Monoclinic Li3V3TiO8 from first principles

The starting structure is Materials Project mp-756307.

VASP relaxed the atoms and the lattice in PBE+U, with PBE PAW potentials (Li_sv, O, Ti_pv, V_pv), a 520 eV cutoff, Gaussian smearing of 0.05 eV, U = 3.25 eV on V d and 5×4×3 k-points along the computed cell's own vectors. r2SCAN was run once at that geometry, with no U, from the same starting spins. The spins are collinear and spin–orbit coupling is left out, so no moment has an orbital part. An atom's moment is the part within a sphere round it, so the atoms' moments needn't add up to the cell's. In a test, such moments on V to Ni lay typically 0.2 to 0.4 μB from measured ordered moments. In a test, a search of spin orders like the one below ended with antiparallel spins for three in four known antiferromagnets, and with parallel ones for seven in eight ferromagnets.

Computing times, on virtual CPUs of a shared Intel Xeon server
Method | k-points | Work | Runs | Total CPU time
PBE+U (VASP) | 5×4×3 | 1 cell of 30 atoms, relaxed | 6 | 20 h
r2SCAN (VASP) | 5×4×3 | 1 cell of 30 atoms, fixed geometry | 1 | 3.4 h
A total includes any relaxation, mostly from another method's geometry, and further runs for band edges, spin states, other properties or references, whose cells and meshes can differ.

The relaxed crystal lies within 0.1 Å of the higher symmetry R-3m. In a test of crystals so near a higher symmetry, about one in twenty had stopped over 1 meV per atom short of its minimum. The PBE+U formation energy is against the pure elements, each relaxed by the same method but with no U on V. It includes the fitted corrections of Wang et al. (2021) that the Materials Project uses: −0.687 eV for each O and −1.700 eV for each V. In a test on known compounds, such values lay typically 0.05 eV per atom from measured enthalpies, and over 0.18 in one case of ten. It doesn't show whether the crystal is stable against other compounds.

The crystal is monoclinic (P21/c). Its 30-atom cell in fractional coordinates:
a, b, c = 6.025, 5.988, 10.327 Å; α, β, γ = 90°, 125.13°, 90°
Li 0.5008 0.2524 0.7541
Li 0.4992 0.7476 0.2459
Li 0.4992 0.7524 0.7459
Li 0.5008 0.2476 0.2541
Li 0.5 0.5 0.5
Li 0.5 0 0
O 0.7698 0.5 0.7578
O 0.7698 0 0.2578
O 0.2302 0.5 0.2422
O 0.2302 0 0.7422
O 0.7787 0.2643 0.5073
O 0.7854 0.7571 0.0088
O 0.7854 0.7429 0.5088
O 0.7787 0.2357 0.0073
O 0.7807 0.5011 0.2671
O 0.7807 0.9989 0.7671
O 0.2213 0.7357 0.4927
O 0.2146 0.2429 0.9912
O 0.2146 0.2571 0.4912
O 0.2213 0.7643 0.9927
O 0.2193 0.4989 0.7329
O 0.2193 0.0011 0.2329
Ti 0 0.5 0.5
Ti 0 0 0
V 0.0026 0.7506 0.2516
V 0.9974 0.2494 0.7484
V 0 0.5 0
V 0.0026 0.7494 0.7516
V 0.9974 0.2506 0.2484
V 0 0 0.5

Spin moments in μB, in the same order of atoms:
PBE+U: 0.00 0.00 0.00 0.00 0.00 0.00 0.00 0.00 0.00 0.00 −0.01 0.00 0.00 0.01 0.00 0.00 −0.01 0.00 0.00 0.01 0.00 0.00 −0.01 0.01 1.84 1.84 1.84 −1.84 −1.84 −1.84
r2SCAN: 0.00 0.00 0.00 0.00 0.00 0.00 0.00 0.00 0.00 0.00 −0.01 0.00 0.00 0.01 0.00 0.00 −0.01 0.00 0.00 0.01 0.00 0.00 −0.03 0.03 1.74 1.74 1.77 −1.74 −1.74 −1.77

Net spin moment of the 30-atom cell: PBE+U gives 0.00 μB, r2SCAN gives 0.00 μB
Formation energy: PBE+U gives −2.680 eV/atom
Volume: PBE+U gives 10.16 Å³ per atom

In PBE+U the state given has antiparallel spins that cancel, and a gap at the computed k-points. Its spins started with sizes of 3 μB on V. The crystal was first relaxed from a start with parallel spins, and two other patterns of signs were then tried at that geometry. The lower lay 16 meV per atom of V below the first state, so it was relaxed in its turn and is the one given. The first had parallel spins, with a net moment of 12.00 μB for this cell. An order that wasn't tried may lie lower. The relaxation kept the symmetry of the atoms and their starting spins. Any distortions of under 0.02 Å were then averaged out.